Computed properties of Sr2Sn4Sb3As (Cm)

This crystal was modelled from SrSn2Sb2 (R-3m) by replacing 25% of the Sb by As in an ordered pattern.

How was it computed?
Our DFT code relaxed the cell in r2SCAN, with our DFT code's soft PAW datasets, plane waves to 500 eV, Gaussian smearing of 0.02 eV. A copy was also relaxed with PBEsol (our DFT code) and the machine-learned potential PET-OMAD-S.

Computing times, on virtual CPUs of a shared AMD EPYC server
Method | k-points | One run
r2SCAN (our DFT code) | 6×3×6 | 2.5 min on 1 CPU
PBEsol (our DFT code) | 6×3×6 | 1.7 min on 1 CPU
HSE06 (our DFT code) | 4×2×4 | 1.7 min on 2 CPUs
PET-OMAD-S | n/a | under 1 s on 1 CPU
One run is the wall time to compute the 10-atom cell from scratch, at fixed geometry with those k-points, plus any analysis of its bands, orbitals and charges, which differs between methods. Semilocal runs correct the energies, forces and stresses of HSE06 (our DFT code) for a coarse k-mesh, and a single run's time leaves them out.

Spin-orbit coupling is left out of the properties listed below, though the crystal holds Sb.

What does the calculation predict?
Property | Method and value
Band gap (eV) | r2SCAN gives 0.22, PBEsol gives 0.08
Formation energy (eV/atom) | r2SCAN gives −0.524, PBEsol gives −0.469, PET-OMAD-S gives −0.475
Volume per atom (Å³) | r2SCAN gives 31.61, PBEsol gives 30.40, PET-OMAD-S gives 30.36
Bulk modulus (GPa) | PBEsol gives 42, PET-OMAD-S gives 39

mBEEF in the program VASP has no result, as its relaxation didn't settle in 14 steps.

What is known of its stability?
At 0 K, r2SCAN finds no imaginary vibration at the zone centre. Its r2SCAN energy of mixing from SrSn2Sb2 and SrSn2As2 in the R-3m structure is +9 meV/atom.

Where are the atoms?
data_Sr2Sn4Sb3As
_symmetry_space_group_name_H-M 'Cm'
_symmetry_Int_Tables_number 8
_cell_length_a 18.707
_cell_length_b 4.443
_cell_length_c 7.68
_cell_angle_alpha 90
_cell_angle_beta 97.96
_cell_angle_gamma 90
loop_
_atom_site_label
_atom_site_fract_x
_atom_site_fract_y
_atom_site_fract_z
Sr1 0.0066 0 0.0089
Sr2 0.5038 0 0.4939
Sn1 0.3083 0 0.0995
Sn2 0.8068 0 0.6039
Sn3 0.1858 0 0.3801
Sn4 0.6887 0 0.9144
As1 0.6114 0 0.2038
Sb1 0.1147 0 0.7049
Sb2 0.8862 0 0.2962
Sb3 0.3877 0 0.7945